Tetragonal MnCoN2 from first principles

This crystal was derived from MnNiN2 (I-42d) by replacing Ni by Co.

The geometry is from r2SCAN (VASP, 520 eV cutoff) under symmetry constraints. Single-point runs followed with RPA@r2SCAN (VASP). Values from PBEsol (Quantum ESPRESSO) and the machine-learned potential PET-OMat-S follow a separate relaxation.

Computing times, on virtual CPUs of a shared Intel Xeon server
Method | k-points | One run
r2SCAN (VASP) | 13×13×13 | not given
PBEsol (Quantum ESPRESSO) | 13×13×13 | 2.8 min on 8 CPUs
SCAN+rVV10 (VASP) | 13×13×13 | not given
RPA@r2SCAN (VASP) | n/a | not given
PET-OMat-S | n/a | under 1 s on 1 CPU
PBEsol+DMFT (w2dynamics) | 12×12×12 | not given
One run is the wall time to compute the 8-atom cell from scratch, at fixed geometry with those k-points, plus any analysis of its bands, orbitals and charges, which differs between methods. The RPA's time for a cell covers about twenty starts of its program, on the primitive cell and several k-meshes, which count as one run. DMFT's k-points and times are for primitive cells, which can have fewer atoms, and one run covers its bands and all the iterations of its loop.

The properties listed below are for a state with no moment on Co or Mn. The formation energy's elemental references include antiferromagnetic fcc Mn. The RPA's numerical error is about 5 meV per atom in a crystal with a clear gap and 15 in one without, or at times three times that, so it doesn't resolve smaller differences. Its formation energies count from magnetic elements whose own energies can be 0.1 to 0.2 eV per atom off. The density of states is a broadened average over interpolated bands, and can be 20% or more from the value at the Fermi level itself.

data_MnCoN2
_symmetry_space_group_name_H-M 'I-42d'
_symmetry_Int_Tables_number 122
_cell_length_a 4.218
_cell_length_b 4.218
_cell_length_c 8.479
_cell_angle_alpha 90
_cell_angle_beta 90
_cell_angle_gamma 90
loop_
_atom_site_label
_atom_site_fract_x
_atom_site_fract_y
_atom_site_fract_z
N1 0.25 0.2389 0.375
Mn1 0 0 0.5
Co1 0 0 0

At 0 K, PET-OMat-S finds almost no stiffness against one strain.

Property | r2SCAN | PBEsol | RPA@r2SCAN | PET-OMat-S
Formation energy (eV/atom) | −0.162 | −0.320 | 0.025 | −0.252
Volume per atom (Å³) | 9.43 | 9.25 | n/a | 9.62
Density of states at E_F (states/eV per atom) | 0.65 | 0.70 | n/a | n/a

It has no band gap in r2SCAN, and the states at the Fermi level are mainly Mn d and Co d. Dynamical mean-field theory (PBEsol+DMFT in w2dynamics; U = 8.1 eV and J = 0.88 eV on Co d; U = 6.8 eV and J = 0.76 eV on Mn d; a static U of 6 eV on N p) describes the paramagnet at 600 K. Such results depend on U and J, and some true Mott insulators stay metals. The paramagnet is a Fermi liquid. It has a mass enhancement of 1.7 and no large unscreened d moment.